PdNi2ZnSb4 (P2/m)

The starting structure is that of NiCuSb2 (P-3m1), with Cu replaced by equal parts of Pd and Zn in one ordered arrangement.

The geometry is from PBE (VASP, 450 eV cutoff) under symmetry constraints. Values from the machine-learned potential MACE-MPA-0 follow a separate relaxation.

Computing times, on virtual CPUs of a shared server
Method | k-points | One run
PBE (VASP) | 8×10×6 | 3.3 min on 4 CPUs
MACE-MPA-0 | n/a | under 1 s on 1 CPU
One run is the wall time to compute the 8-atom cell from scratch, at fixed geometry with those k-points, plus any analysis of its bands, orbitals and charges, which differs between methods.

The density of states is a broadened average over interpolated bands, and can be 20% or more from the value at the Fermi level itself. The properties listed below are for a state with no moment on Ni.

The crystal is monoclinic (P2/m). Its primitive cell in POSCAR format:
PdNi2ZnSb4
1.0
0 -0.0507 5.3168
4.1407 0 0
0 7.2044 -0.0001
Ni Zn Pd Sb
2 1 1 4
Direct
0.5 0 0
0.5 0.5 0.5
0 0.5 0.5
0 0 0
0.7102 0 0.6744
0.276 0.5 0.8387
0.724 0.5 0.1613
0.2898 0 0.3256

Property | PBE | MACE-MPA-0
Formation energy (eV/atom) | −0.242 | −0.241
Volume per atom (Å³) | 19.83 | 19.73
Bulk modulus (GPa) | n/a | 90
Density of states at E_F (states/eV per atom) | 0.40 | n/a

It has no band gap in PBE, and the states at the Fermi level are mainly Ni d and Sb p.

At 0 K, MACE-MPA-0 finds no imaginary vibration in a supercell of 32 atoms.